Crystal record: Zr2Pt2SSe7 (Pm)

The starting structure is that of PtSe2 (P-3m1), with 1/2 of the Pt replaced by Zr and 1/8 of the Se replaced by S in one ordered arrangement.

How was it computed?
VASP relaxed the cell in HSE06+D3, with PBE PAW potentials (S, Se, Zr_sv, Pt), a 450 eV cutoff, Gaussian smearing of 0.02 eV, 25% exact exchange screened at 0.2 1/Å, Pulay mixing, and energies, forces and stresses corrected to twice the k-points along each axis by r2SCAN's change. A copy was also relaxed with r2SCAN+D3(BJ) (our DFT code).

Computing times, on virtual CPUs of a shared AMD EPYC server
Method | k-points | One run
HSE06+D3 (VASP) | 2×3×1 | not given
r2SCAN+D3(BJ) (our DFT code) | 4×6×2 | 1.8 min on 1 CPU
GLLB-SC (GPAW) | 4×6×2 | not given
r2SCAN+D3(BJ)-ATM (our DFT code) | 4×6×2 | 75 s on 2 CPUs
HISS (our DFT code) | 3×5×2 | 2 min on 2 CPUs
One run is the wall time to compute the 12-atom cell from scratch, at fixed geometry with those k-points, plus any analysis of its bands, orbitals and charges, which differs between methods. Semilocal runs correct the energies, forces and stresses of HSE06+D3 (VASP) and HISS (our DFT code) for a coarse k-mesh, and a single run's time leaves them out.

Spin-orbit coupling is left out of the properties listed below, though the crystal holds Pt. The formation energy's elemental references include the S8 molecule. HSE06+D3 (VASP): In tests on layered crystals, this functional mostly had a layer's own lattice within 1%, but put the layers 2 to 3% too far apart. The HSE06+D3 k-mesh is coarse, which can put its gap about 0.1 eV off.

Where are the atoms?
The crystal is monoclinic, Pm (No. 6), with a = 6.135 Å, b = 3.706 Å, c = 12.178 Å, β = 90.6°. Its sites are S 1b (0.760, 1/2, 0.1772); Se 1a (0.286, 0, 0.0843), 1b (0.214, 1/2, 0.3202), 1a (0.764, 0, 0.4065), 1a (0.277, 0, 0.5837), 1b (0.729, 1/2, 0.6777), 1b (0.211, 1/2, 0.8201), 1a (0.766, 0, 0.9108); Zr 1b (0.008, 1/2, 0.0227), 1b (0.001, 1/2, 0.5202); Pt 1a (0.995, 0, 0.2378), 1a (0.990, 0, 0.7388).

What does the calculation predict?
Method | Band gap (eV) | Formation energy (eV/atom) | Volume per atom (Å³)
HSE06+D3 | 0.99 | n/a | 23.07
r2SCAN+D3(BJ) | 0.50 | −0.951 | 22.92

In HSE06+D3 the gap is indirect; the conduction edge is mainly Pt d and Se p. rVV10 in our DFT code disagrees on the band gap, giving 0.11 eV.

What is known of its stability?
At 0 K, rVV10 in our DFT code finds no imaginary vibration at the zone centre.